HfScTa2Ga2 (Imma)

HfScTa2Ga2 was modelled from ScTaGa (P4/nmm) by replacing 50% of the Sc by Hf in an ordered pattern.

Method
The geometry is from r2SCAN (our DFT code, 500 eV cutoff) under symmetry constraints. Values from the hybrid HSE06 (our DFT code), PBEsol (our DFT code) and the machine-learned potential PET-OMat-S follow a separate relaxation.

Computing times, on virtual CPUs of a shared AMD EPYC server
Method | k-points | One run
r2SCAN (our DFT code) | 6×6×6 | 1.9 min on 1 CPU
PBEsol (our DFT code) | 6×6×6 | 84 s on 1 CPU
SCAN (VASP) | 6×6×6 | not given
HSE06 (our DFT code) | 6×6×6 | 2.9 min on 12 CPUs
PET-OMat-S | n/a | under 1 s on 1 CPU
One run is the wall time to compute the 12-atom cell from scratch, at fixed geometry with those k-points, plus any analysis of its bands, orbitals and charges, which differs between methods.

HSE06 tends to make a metal's bands too wide and its moments too large, so a GGA is often nearer to measurement. The density of states is a broadened average over interpolated bands, and can be 20% or more from the value at the Fermi level itself.

Properties
Formation energy (eV/atom): r2SCAN gives −0.410, HSE06 gives −0.418, PBEsol gives −0.367, PET-OMat-S gives −0.350
Volume per atom (Å³): r2SCAN gives 18.94, HSE06 gives 19.09, PBEsol gives 18.51, PET-OMat-S gives 19.25
Density of states within 0.4 eV of E_F (states/eV per atom): r2SCAN gives 0.68, HSE06 gives 0.53, PBEsol gives 0.78

It has no band gap in r2SCAN, and the states at the Fermi level are mainly Hf d, Ta d and Sc d. It has none in HSE06 either.

Stability
At 0 K, r2SCAN finds no imaginary vibration at the zone centre, though PET-OMat-S finds almost no stiffness against one strain.

Structure
data_HfScTa2Ga2
_symmetry_space_group_name_H-M 'Imma'
_symmetry_Int_Tables_number 74
_cell_length_a 5.525
_cell_length_b 5.531
_cell_length_c 14.877
_cell_angle_alpha 90
_cell_angle_beta 90
_cell_angle_gamma 90
loop_
_atom_site_label
_atom_site_fract_x
_atom_site_fract_y
_atom_site_fract_z
Hf1 0 0.25 0.5789
Sc1 0 0.25 0.0762
Ga1 0 0.25 0.3859
Ga2 0 0.75 0.1151
Ta1 0.25 0 0.25